Relaxed structures: W2S3Se

Sheets with different numbers of (100) layers were taken from layered W2S3Se, stacked as in the bulk. Indices refer to the conventional cell of the ordered crystal (Cm). On the hexagonal axes of the simpler crystal in which S and Se aren't told apart, (100) is of the type {0001}. Each sheet stands free in vacuum, and its atoms and in-plane lattice relaxed.

A sheet of W2S3Se (Cm), 1 layer, relaxed in PBE+D3(BJ):
6
Lattice="5.5199 0 0 0 3.1903 0 0 0 16.2993" pbc="T T F"
Se 0.921 1.595 6.492
S 3.679 0 6.665
W 5.507 0 8.226
W 2.773 1.595 8.226
S 3.678 0 9.801
S 0.921 1.595 9.772

A sheet of W2S3Se (Cm), 2 layers, relaxed in PBE+D3(BJ):
12
Lattice="5.5183 0 0 0 3.1893 0 0 0 22.4493" pbc="T T F"
Se 0.919 1.595 6.476
S 3.678 0 6.647
W 5.503 0 8.21
W 2.772 1.595 8.208
S 3.672 0 9.783
S 0.923 1.595 9.75
Se 0.014 0 12.666
S 2.771 1.595 12.831
W 1.866 0 14.393
W 4.597 1.595 14.393
S 0.014 0 15.939
S 2.769 1.595 15.968

A sheet of W2S3Se (Cm), 3 layers, relaxed in PBE+D3(BJ):
18
Lattice="5.5178 0 0 0 3.189 0 0 0 28.5993" pbc="T T F"
Se 0.918 1.594 6.466
S 3.677 0 6.637
W 5.502 0 8.2
W 2.771 1.594 8.198
S 0.922 1.594 9.741
S 3.671 0 9.773
Se 0.012 0 12.651
S 2.77 1.594 12.813
W 1.866 0 14.374
W 4.594 1.594 14.377
S 0.017 0 15.917
S 2.764 1.594 15.95
Se 4.623 1.594 18.827
S 1.862 0 18.991
W 3.688 0 20.553
W 0.958 1.594 20.553
S 1.86 0 22.128
S 4.624 1.594 22.099

A sheet of W2S3Se (Cm), 5 layers, relaxed in PBE+D3(BJ):
30
Lattice="5.5176 0 0 0 3.1888 0 0 0 40.8994" pbc="T T F"
Se 0.917 1.594 6.452
S 3.676 0 6.622
W 5.5 0 8.185
W 2.771 1.594 8.183
S 0.922 1.594 9.726
S 3.67 0 9.759
Se 0.01 0 12.634
S 2.768 1.594 12.797
W 1.864 0 14.358
W 4.591 1.594 14.36
S 0.014 0 15.901
S 2.762 1.594 15.933
Se 4.621 1.594 18.802
S 1.861 0 18.964
W 3.685 0 20.528
W 0.957 1.594 20.525
S 1.855 0 22.1
S 4.626 1.594 22.068
Se 3.714 0 24.969
S 0.955 1.594 25.131
W 0.051 0 26.692
W 2.779 1.594 26.695
S 3.719 0 28.235
S 0.949 1.594 28.267
Se 2.807 1.594 31.139
S 0.046 0 31.304
W 1.872 0 32.865
W 4.659 1.594 32.865
S 0.044 0 34.441
S 2.807 1.594 34.412
